Relaxed structures: MnSi

The crystal structure of MnSi was changed from P213 to wurtzite or zinc blende. The composition was held, and the atoms and the lattice relaxed within each structure's symmetry.

MnSi (P63/mmc), spin-polarized, unstable to distortion according to a learned potential, relaxed in PBE (VASP):
{"group": "P6_3/mmc", "cell": {"a": 4.135, "c": 4.621}, "sites": [["Mn", "2d", "1/3", "2/3", 0.75], ["Si", "2c", "1/3", "2/3", 0.25]]}

MnSi (F-43m), spin-polarized, unstable to distortion according to a learned potential, relaxed in PBE (VASP):
{"group": "F-43m", "cell": {"a": 5.418}, "sites": [["Mn", "4a", 0, 0, 0], ["Si", "4d", 0.25, 0.25, 0.75]]}
